Computed properties of HfPbGeSiO8 (P-1)

This crystal was modelled from Sn2GeSiO8 (C2/m; itself made from SiO2 by substitution) by replacing Sn by Hf, then replacing 50% of the Hf by Pb in an ordered pattern.

Method
The geometry is from r2SCAN (VASP, 520 eV cutoff) under symmetry constraints. Single-point runs followed with G0W0@PBE (VASP). Values from LDA (GPAW) follow a separate relaxation.

Computing times, on virtual CPUs of a shared server
Method | k-points | One run
r2SCAN (VASP) | 5×5×5 | not given
r2SCAN (GPAW) | 5×5×5 | 4.1 min on 8 CPUs
LDA (GPAW) | 5×5×5 | 2.8 min on 4 CPUs
SCAN (GPAW) | 5×5×5 | 4.6 min on 8 CPUs
PBE0@PBE (GPAW) | 3×3×3 | 2.9 min on 4 CPUs
G0W0@PBE (VASP) | 2×2×3 | not given
One run is the wall time to compute the 12-atom cell from scratch, at fixed geometry with those k-points, plus any analysis of its bands, orbitals and charges, which differs between methods.

The G0W0@PBE gap is rough, as its k-mesh is coarse. Spin-orbit coupling is left out of the properties listed below, though the crystal holds Pb.

Structure
The crystal is triclinic (P-1). Its primitive cell in fractional coordinates:
a, b, c = 5.516, 5.514, 4.645 Å; α, β, γ = 90.8°, 90.74°, 66.69°
O 0.6488 0.6234 0.2909
O 0.331 0.8536 0.8348
O 0.8753 0.8467 0.7288
O 0.669 0.1464 0.1652
O 0.1247 0.1533 0.2712
O 0.8538 0.323 0.8154
O 0.3512 0.3766 0.7091
O 0.1462 0.677 0.1846
Si 0 0 0
Ge 0.5 0.5 0
Pb 0.5 0 0.5
Hf 0 0.5 0.5

Stability
At 0 K, PBE in the program VASP finds no imaginary vibration at the zone centre. Its r2SCAN energy of mixing from Hf2GeSiO8 and Pb2GeSiO8 in the C2/m structure is +5 meV/atom.

Properties
Method | Band gap (eV) | Formation energy (eV/atom) | Volume per atom (Å³) | Harmonic-mean electron mass (m_e)
r2SCAN | 1.76 | −2.267 | 10.81 | 0.369
G0W0@PBE | 2.39 | n/a | n/a | n/a
LDA | 1.46 | −2.386 | 10.62 | 0.348

In r2SCAN the gap is direct; the valence edge is mainly O p. The hybrid PBE0@PBE in the program GPAW disagrees on the band gap, giving 3.57 eV.